Computed properties of NbBAsO (P4/nmm)

NbBAsO was derived from VBAsO (P4/nmm) by replacing V by Nb.

How was it computed?
We optimised the atoms and lattice with plane-wave r2SCAN in VASP, keeping the symmetry. We then ran the hybrid HSE06 (VASP) on the result. For comparison we relaxed it with PBEsol (GPAW) and the machine-learned potential MACE-MPA-0.

Computing times, on virtual CPUs of a shared Intel Xeon server
Method | k-points | One run
r2SCAN (VASP) | 11×11×4 | not given
r2SCAN (GPAW) | 11×11×4 | 3.7 min on 8 CPUs
PBEsol (GPAW) | 11×11×4 | 4.4 min on 2 CPUs
SCAN (VASP) | 11×11×4 | not given
SCAN+rVV10 (VASP) | 11×11×4 | not given
HSE06 (VASP) | 10×10×4 | not given
MACE-MPA-0 | n/a | under 1 s on 1 CPU
PBEsol+DMFT (w2dynamics) | 12×12×4 | not given
One run is the wall time to compute the 8-atom cell from scratch, at fixed geometry with those k-points, plus any analysis of its bands, orbitals and charges, which differs between methods. HSE06 (VASP) takes its exact exchange from every second k-point along each axis. DMFT's k-points and times are for primitive cells, which can have fewer atoms, and one run covers its bands and all the iterations of its loop.

A machine-learned potential finds that this structure, once disturbed, distorts and gains at least 545 meV per atom. HSE06 tends to make a metal's bands too wide and its moments too large, so a GGA is often nearer to measurement. The density of states is a broadened average over interpolated bands, and can be 20% or more from the value at the Fermi level itself.

Where are the atoms?
Tetragonal, P4/nmm (No. 129, origin choice 1), with a = 3.308 Å, c = 9.459 Å
B 2a (0, 0, 0)
O 2b (0, 0, 1/2)
Nb 2c (1/2, 0, 0.361)
As 2c (0, 1/2, 0.213)

What does the calculation predict?
Formation energy (eV/atom): r2SCAN gives −0.296, PBEsol gives −0.291
Volume per atom (Å³): r2SCAN gives 12.93, PBEsol gives 12.38, MACE-MPA-0 gives 12.78
Density of states at E_F (states/eV per atom): r2SCAN gives 0.45, HSE06 gives 0.30, PBEsol gives 0.44

It has no band gap in r2SCAN, and the states at the Fermi level are mainly Nb d. It has none in HSE06 either. Dynamical mean-field theory (PBEsol+DMFT in w2dynamics; U = 3.1 eV and J = 0.48 eV on Nb d; a static U of 2 eV on As p and 8 eV on O p) describes the paramagnet at 600 K. Such results depend on U and J, and some true Mott insulators stay metals. The paramagnet is a Fermi liquid. It has a mass enhancement of 1.2 and no large unscreened d moment.

What is known of its stability?
At 0 K, MACE-MPA-0 finds it unstable, with imaginary vibration at the zone centre (down to 482i cm⁻¹).